Relaxed structures: CdHg2Zn3S6

One point defect at a time was put into CdHg2Zn3S6: S vacancy (next to 1 Hg and 3 Zn); Hg vacancy (site 1 of 2); Cd interstitial. The perfect cell has 48 atoms. Its lattice was held, and the atoms relaxed.

CdHg2Zn3S6 (P3m1), relaxed in r2SCAN:
{"group": "P3m1", "cell": {"a": 3.97, "c": 19.822}, "sites": [["Cd", "1a", 0, 0, 0.3358], ["Hg", "1b", "1/3", "2/3", 0.0018], ["Hg", "1c", "2/3", "1/3", 0.8203], ["S", "1a", 0, 0, 0.2083], ["S", "1a", 0, 0, 0.5398], ["S", "1b", "1/3", "2/3", 0.3868], ["S", "1b", "1/3", "2/3", 0.875], ["S", "1c", "2/3", "1/3", 0.0558], ["S", "1c", "2/3", "1/3", 0.6928], ["Zn", "1a", 0, 0, 0.6573], ["Zn", "1b", "1/3", "2/3", 0.5038], ["Zn", "1c", "2/3", "1/3", 0.1725]]}

CdHg2Zn3S6 (P3m1), relaxed in PBEsol:
{"group": "P3m1", "cell": {"a": 3.943, "c": 19.638}, "sites": [["Cd", "1a", 0, 0, 0.6643], ["Hg", "1b", "1/3", "2/3", 0.9981], ["Hg", "1c", "2/3", "1/3", 0.1793], ["S", "1a", 0, 0, 0.4603], ["S", "1a", 0, 0, 0.792], ["S", "1b", "1/3", "2/3", 0.125], ["S", "1b", "1/3", "2/3", 0.6137], ["S", "1c", "2/3", "1/3", 0.3069], ["S", "1c", "2/3", "1/3", 0.9447], ["Zn", "1a", 0, 0, 0.3422], ["Zn", "1b", "1/3", "2/3", 0.4961], ["Zn", "1c", "2/3", "1/3", 0.8274]]}

CdHg2Zn3S6 (P3m1), relaxed in r2SCAN+D3(BJ):
{"group": "P3m1", "cell": {"a": 3.945, "c": 19.747}, "sites": [["Cd", "1a", 0, 0, 0.3356], ["Hg", "1b", "1/3", "2/3", 0.0016], ["Hg", "1c", "2/3", "1/3", 0.8198], ["S", "1a", 0, 0, 0.2084], ["S", "1a", 0, 0, 0.5398], ["S", "1b", "1/3", "2/3", 0.387], ["S", "1b", "1/3", "2/3", 0.8751], ["S", "1c", "2/3", "1/3", 0.0561], ["S", "1c", "2/3", "1/3", 0.6926], ["Zn", "1a", 0, 0, 0.6573], ["Zn", "1b", "1/3", "2/3", 0.504], ["Zn", "1c", "2/3", "1/3", 0.1727]]}

A neutral S vacancy (next to 1 Hg and 3 Zn) in CdHg2Zn3S6 (P3m1), 48-atom cell, relaxed in r2SCAN:
{"group": "P3m1", "cell": {"a": 7.939, "c": 19.822}, "sites": [["Cd", "1a", 0, 0, 0.6629], ["Cd", "3d", 0.5001, 0.0001, 0.6648], ["Hg", "1b", "1/3", "2/3", 0.2603], ["Hg", "1c", "2/3", "1/3", 0.9941], ["Hg", "3d", 0.1706, 0.3412, 0.0055], ["Hg", "3d", 0.3068, 0.1534, 0.153], ["S", "1a", 0, 0, 0.4585], ["S", "1a", 0, 0, 0.7905], ["S", "1b", "1/3", "2/3", 0.9443], ["S", "1c", "2/3", "1/3", 0.1216], ["S", "1c", "2/3", "1/3", 0.6115], ["S", "3d", 0.0022, 0.5011, 0.4561], ["S", "3d", 0.1675, 0.3349, 0.6115], ["S", "3d", 0.1916, 0.3832, 0.133], ["S", "3d", 0.3245, 0.1623, 0.947], ["S", "3d", 0.3293, 0.1647, 0.2998], ["S", "3d", 0.5007, 0.0013, 0.7924], ["Zn", "1a", 0, 0, 0.3409], ["Zn", "1b", "1/3", "2/3", 0.8281], ["Zn", "1c", "2/3", "1/3", 0.4951], ["Zn", "3d", 0.1657, 0.3315, 0.4943], ["Zn", "3d", 0.3304, 0.1652, 0.8302], ["Zn", "3d", 0.5242, 0.0485, 0.3408]]}

A neutral S vacancy (next to 1 Hg and 3 Zn) in CdHg2Zn3S6 (P3m1), 48-atom cell, relaxed in PBEsol:
{"group": "P3m1", "cell": {"a": 7.886, "c": 19.638}, "sites": [["Cd", "1c", "2/3", "1/3", 0.6628], ["Cd", "3d", 0.167, 0.3341, 0.6649], ["Hg", "1a", 0, 0, 0.2543], ["Hg", "1b", "1/3", "2/3", 0.9937], ["Hg", "3d", 0.3252, 0.1626, 0.0063], ["Hg", "3d", 0.5118, 0.0235, 0.1559], ["S", "1a", 0, 0, 0.9453], ["S", "1b", "1/3", "2/3", 0.1216], ["S", "1b", "1/3", "2/3", 0.6111], ["S", "1c", "2/3", "1/3", 0.4583], ["S", "1c", "2/3", "1/3", 0.7907], ["S", "3d", 0.1653, 0.3306, 0.4554], ["S", "3d", 0.1674, 0.3349, 0.7927], ["S", "3d", 0.2827, 0.1414, 0.1341], ["S", "3d", 0.3316, 0.1658, 0.6118], ["S", "3d", 0.5024, 0.0049, 0.2986], ["S", "3d", 0.5048, 0.0095, 0.9481], ["Zn", "1a", 0, 0, 0.8283], ["Zn", "1b", "1/3", "2/3", 0.4936], ["Zn", "1c", "2/3", "1/3", 0.3403], ["Zn", "3d", 0.188, 0.3761, 0.339], ["Zn", "3d", 0.3347, 0.1673, 0.494], ["Zn", "3d", 0.5016, 0.0031, 0.8305]]}

A neutral S vacancy (next to 1 Hg and 3 Zn) in CdHg2Zn3S6 (P3m1), 48-atom cell, relaxed in r2SCAN+D3(BJ):
{"group": "P3m1", "cell": {"a": 7.89, "c": 19.747}, "sites": [["Cd", "1c", "2/3", "1/3", 0.6628], ["Cd", "3d", 0.167, 0.3339, 0.665], ["Hg", "1a", 0, 0, 0.2591], ["Hg", "1b", "1/3", "2/3", 0.9939], ["Hg", "3d", 0.3246, 0.1623, 0.0068], ["Hg", "3d", 0.5131, 0.0261, 0.1545], ["S", "1a", 0, 0, 0.9444], ["S", "1b", "1/3", "2/3", 0.1215], ["S", "1b", "1/3", "2/3", 0.6106], ["S", "1c", "2/3", "1/3", 0.458], ["S", "1c", "2/3", "1/3", 0.7904], ["S", "3d", 0.1653, 0.3307, 0.4553], ["S", "3d", 0.1675, 0.3349, 0.7925], ["S", "3d", 0.2814, 0.1407, 0.1341], ["S", "3d", 0.3315, 0.1657, 0.6111], ["S", "3d", 0.5022, 0.0044, 0.2991], ["S", "3d", 0.5051, 0.0101, 0.9474], ["Zn", "1a", 0, 0, 0.8281], ["Zn", "1b", "1/3", "2/3", 0.494], ["Zn", "1c", "2/3", "1/3", 0.3404], ["Zn", "3d", 0.1888, 0.3777, 0.3397], ["Zn", "3d", 0.335, 0.1675, 0.4939], ["Zn", "3d", 0.5016, 0.0033, 0.8305]]}

A neutral Hg vacancy (site 1 of 2) in CdHg2Zn3S6 (P3m1), 48-atom cell, relaxed in r2SCAN:
{"group": "P3m1", "cell": {"a": 7.939, "c": 19.822}, "sites": [["Cd", "1c", "2/3", "1/3", 0.663], ["Cd", "3d", 0.167, 0.334, 0.6636], ["Hg", "1b", "1/3", "2/3", 0.9992], ["Hg", "3d", 0.3312, 0.1656, 0.0074], ["Hg", "3d", 0.5076, 0.0151, 0.1761], ["S", "1a", 0, 0, 0.2996], ["S", "1a", 0, 0, 0.9458], ["S", "1b", "1/3", "2/3", 0.1253], ["S", "1b", "1/3", "2/3", 0.6123], ["S", "1c", "2/3", "1/3", 0.4588], ["S", "1c", "2/3", "1/3", 0.7922], ["S", "3d", 0.0005, 0.5003, 0.3047], ["S", "3d", 0.1668, 0.3335, 0.4581], ["S", "3d", 0.167, 0.3339, 0.7928], ["S", "3d", 0.3011, 0.1505, 0.1304], ["S", "3d", 0.3328, 0.1664, 0.6127], ["S", "3d", 0.5026, 0.0051, 0.9471], ["Zn", "1a", 0, 0, 0.8286], ["Zn", "1b", "1/3", "2/3", 0.4932], ["Zn", "1c", "2/3", "1/3", 0.3399], ["Zn", "3d", 0.1595, 0.3189, 0.3385], ["Zn", "3d", 0.3321, 0.1661, 0.4939], ["Zn", "3d", 0.5004, 0.0008, 0.829]]}

A neutral Hg vacancy (site 1 of 2) in CdHg2Zn3S6 (P3m1), 48-atom cell, relaxed in PBEsol:
{"group": "P3m1", "cell": {"a": 7.886, "c": 19.638}, "sites": [["Cd", "1c", "2/3", "1/3", 0.6633], ["Cd", "3d", 0.167, 0.3341, 0.6639], ["Hg", "1b", "1/3", "2/3", 0.9995], ["Hg", "3d", 0.3307, 0.1654, 0.0074], ["Hg", "3d", 0.5081, 0.0162, 0.1751], ["S", "1a", 0, 0, 0.2978], ["S", "1a", 0, 0, 0.9463], ["S", "1b", "1/3", "2/3", 0.1258], ["S", "1b", "1/3", "2/3", 0.6126], ["S", "1c", "2/3", "1/3", 0.4587], ["S", "1c", "2/3", "1/3", 0.7926], ["S", "3d", 0.0006, 0.5003, 0.3042], ["S", "3d", 0.1667, 0.3335, 0.4579], ["S", "3d", 0.167, 0.3341, 0.7931], ["S", "3d", 0.2977, 0.1488, 0.1309], ["S", "3d", 0.3328, 0.1664, 0.6131], ["S", "3d", 0.5026, 0.0051, 0.948], ["Zn", "1a", 0, 0, 0.8285], ["Zn", "1b", "1/3", "2/3", 0.493], ["Zn", "1c", "2/3", "1/3", 0.3393], ["Zn", "3d", 0.1594, 0.3188, 0.3378], ["Zn", "3d", 0.3322, 0.1661, 0.4938], ["Zn", "3d", 0.5004, 0.0008, 0.8293]]}

A neutral Hg vacancy (site 1 of 2) in CdHg2Zn3S6 (P3m1), 48-atom cell, relaxed in r2SCAN+D3(BJ):
{"group": "P3m1", "cell": {"a": 7.89, "c": 19.747}, "sites": [["Cd", "1c", "2/3", "1/3", 0.6631], ["Cd", "3d", 0.1671, 0.3343, 0.6639], ["Hg", "1b", "1/3", "2/3", 0.9988], ["Hg", "3d", 0.3304, 0.1652, 0.0085], ["Hg", "3d", 0.5079, 0.0157, 0.176], ["S", "1a", 0, 0, 0.298], ["S", "1a", 0, 0, 0.9457], ["S", "1b", "1/3", "2/3", 0.1251], ["S", "1b", "1/3", "2/3", 0.6117], ["S", "1c", "2/3", "1/3", 0.4587], ["S", "1c", "2/3", "1/3", 0.7921], ["S", "3d", 0.0006, 0.5003, 0.3047], ["S", "3d", 0.1666, 0.3333, 0.4577], ["S", "3d", 0.1671, 0.3341, 0.7929], ["S", "3d", 0.2967, 0.1483, 0.1313], ["S", "3d", 0.3326, 0.1663, 0.6124], ["S", "3d", 0.5031, 0.0063, 0.9473], ["Zn", "1a", 0, 0, 0.8285], ["Zn", "1b", "1/3", "2/3", 0.4926], ["Zn", "1c", "2/3", "1/3", 0.3398], ["Zn", "3d", 0.1593, 0.3186, 0.338], ["Zn", "3d", 0.332, 0.166, 0.4936], ["Zn", "3d", 0.5006, 0.0011, 0.8292]]}

A neutral Cd interstitial in CdHg2Zn3S6 (P3m1), 48-atom cell, relaxed in r2SCAN:
49
Lattice="7.9391 0 0 -3.9695 6.8754 0 0 0 19.8221" pbc="T T T"
Hg -0.17 2.172 0.018
Hg 1.968 5.397 0.129
Hg 3.984 0.346 1.215
S -0.065 2.237 2.489
S -2.161 5.746 2.572
S 2.093 5.606 2.699
S 3.972 2.561 2.752
Hg -0.096 4.594 3.486
Hg 5.865 1.145 3.631
Hg 2.02 1.28 3.619
Hg 4.08 4.711 4.065
S -0.093 4.498 6.087
S 1.89 1.064 6.152
S 5.885 1.062 6.171
S 3.881 4.515 6.461
Zn -0.085 6.781 6.808
Zn 1.837 3.335 6.861
Zn 5.926 3.336 6.878
Zn 3.888 6.855 6.916
S -0.073 6.796 9.131
S 1.895 3.349 9.183
S 5.901 3.345 9.194
S 3.901 6.822 9.229
Zn 3.896 2.208 9.839
Zn -2.041 5.644 9.83
Zn 1.9 5.647 9.827
Zn -0.069 2.228 9.907
S -2.011 5.625 12.136
S 1.886 5.633 12.135
S -0.063 2.234 12.207
S 3.905 2.2 12.158
Cd 3.91 6.763 12.996
Cd 1.941 3.364 13.154
Cd 5.87 3.358 13.162
Cd -0.066 6.793 13.163
S 3.929 6.747 15.505
S 1.944 3.347 15.667
S 5.899 3.354 15.676
S -0.046 6.773 15.669
Zn 5.979 1.032 16.234
Zn 1.879 1.02 16.255
Zn 3.909 4.535 16.311
Zn -0.038 4.477 16.376
S 6.063 0.865 18.515
S 1.76 1.005 18.543
S -0.048 4.428 18.685
S 3.953 4.564 18.658
Hg 3.962 2.13 18.85
Cd -1.99 5.629 19.764

A neutral Cd interstitial in CdHg2Zn3S6 (P3m1), 48-atom cell, relaxed in PBEsol:
49
Lattice="7.8862 0 0 -3.9431 6.8296 0 0 0 19.6383" pbc="T T T"
Hg -0.105 2.207 0.023
Hg 1.955 5.428 0.054
Hg 3.935 0.285 1.247
S -0.064 2.23 2.476
S 2.093 5.585 2.64
S -2.159 5.674 2.571
S 3.925 2.549 2.668
Hg -0.066 4.567 3.449
Hg 5.806 1.146 3.563
Hg 2 1.239 3.555
Hg 3.992 4.638 4.03
S -0.074 4.481 6.018
S 1.895 1.07 6.074
S 5.855 1.069 6.085
S 3.871 4.496 6.42
Zn -0.069 6.75 6.732
Zn 1.838 3.322 6.79
Zn 5.906 3.322 6.799
Zn 3.876 6.829 6.83
S -0.063 6.757 9.044
S 1.889 3.331 9.101
S 5.872 3.328 9.107
S 3.882 6.784 9.136
Zn 3.879 2.199 9.742
Zn -2.022 5.613 9.732
Zn 1.898 5.615 9.732
Zn -0.061 2.216 9.817
S 3.881 2.186 12.05
S -1.995 5.591 12.03
S 1.877 5.595 12.031
S -0.059 2.213 12.106
Cd 3.886 6.714 12.894
Cd 1.931 3.34 13.038
Cd 5.834 3.336 13.036
Cd -0.061 6.75 13.045
S 3.89 6.693 15.381
S 1.921 3.314 15.531
S 5.85 3.319 15.53
S -0.055 6.723 15.532
Zn 1.86 1.008 16.113
Zn 5.92 1.016 16.101
Zn -0.055 4.437 16.212
Zn 3.88 4.486 16.165
S 6.035 0.904 18.378
S 1.736 0.966 18.396
S -0.065 4.427 18.508
S 3.921 4.501 18.495
Hg 3.907 2.087 18.742
Cd -2.011 5.557 19.615

A neutral Cd interstitial in CdHg2Zn3S6 (P3m1), 48-atom cell, relaxed in r2SCAN+D3(BJ):
49
Lattice="7.8902 0 0 -3.9451 6.8331 0 0 0 19.7469" pbc="T T T"
Hg 1.983 5.257 0.23
Hg 3.99 0.336 1.211
S -0.054 2.254 2.458
S -2.182 5.792 2.552
S 4.007 2.602 2.688
S 2.066 5.542 2.745
Hg -0.171 4.594 3.472
Hg 5.862 1.142 3.601
Hg 2.055 1.378 3.589
Hg 4.109 4.698 4.083
S 1.862 1.063 6.101
S 5.827 1.057 6.131
S -0.119 4.471 6.06
S 3.833 4.485 6.453
Zn 1.799 3.312 6.829
Zn -0.106 6.743 6.77
Zn 5.87 3.311 6.855
Zn 3.846 6.821 6.877
S 1.869 3.329 9.142
S -0.086 6.758 9.085
S 5.853 3.322 9.159
S 3.868 6.786 9.184
Zn 3.858 2.195 9.799
Zn -2.039 5.609 9.784
Zn 1.878 5.615 9.778
Zn -0.08 2.217 9.873
S 3.877 2.187 12.109
S -1.999 5.582 12.081
S 1.866 5.599 12.076
S -0.07 2.221 12.164
Cd 3.883 6.716 12.942
Cd 1.925 3.347 13.11
Cd 5.827 3.336 13.132
Cd -0.072 6.75 13.117
S 3.92 6.698 15.439
S 1.943 3.322 15.61
S 5.876 3.33 15.637
S -0.033 6.726 15.61
Zn 1.88 1.007 16.198
Zn 5.958 1.018 16.173
Zn -0.018 4.45 16.329
Zn 3.89 4.504 16.256
S 6.028 0.773 18.441
S 1.765 1.001 18.475
S -0.022 4.39 18.631
S 3.938 4.528 18.596
Hg 3.98 2.105 18.77
Hg -0.209 2.117 19.739
Cd -1.961 5.595 19.686
